HfZrIr3Ni3 (Pmm2)

HfZrIr3Ni3 was derived from Hf2Ir3Ni3 (Pmmm) by making a 1 + 1 superlattice of Hf and Zr (001) planes.

Method
We optimised the atoms and lattice with plane-wave r2SCAN in VASP, keeping the symmetry. We then ran optPBE-vdW (VASP) on the result. For comparison we relaxed it with the machine-learned potential MACE-MPA-0.

Computing times, on virtual CPUs of a shared Intel Xeon server
Method | k-points | One run
r2SCAN (VASP) | 9×9×5 | not given
r2SCAN (GPAW) | 9×9×5 | 5.9 min on 8 CPUs
optPBE-vdW (VASP) | 9×9×5 | not given
MACE-MPA-0 | n/a | under 1 s on 1 CPU
One run is the wall time to compute the 8-atom cell from scratch, at fixed geometry with those k-points, plus any analysis of its bands, orbitals and charges, which differs between methods.

The properties listed below are for a state with no moment on Ni. optPBE-vdW is a nonlocal van der Waals functional whose exchange was fitted to molecular dimers. The density of states is a broadened average over interpolated bands, and can be 20% or more from the value at the Fermi level itself. The k-mesh alone can make changes of about 3% in the density of states, so its trend here is hardly resolved.

Structure
The crystal is orthorhombic (Pmm2). Its primitive cell in extended XYZ format, in Å:
8
Lattice="3.8599 0 0 0 3.879 0 0 0 7.5933" pbc="T T T"
Ni 1.93 0 7.574
Ni 1.93 1.94 1.892
Ni 1.93 1.94 5.707
Zr 0 0 1.866
Hf 0 0 5.725
Ir 1.93 0 3.813
Ir 0 1.94 7.577
Ir 0 1.94 3.813

Properties
Method | Formation energy (eV/atom) | Volume per atom (Å³) | Bulk modulus (GPa) | Density of states within 0.4 eV of E_F (states/eV per atom)
r2SCAN | −0.655 | 14.21 | n/a | 0.74
MACE-MPA-0 | −0.621 | 14.60 | 219 | n/a
optPBE-vdW | n/a | n/a | n/a | 0.81

It has no band gap in r2SCAN, and the states at the Fermi level are mainly Ni d and Ir d.

Stability
At 0 K, MACE-MPA-0 finds no imaginary vibration in a supercell of 32 atoms.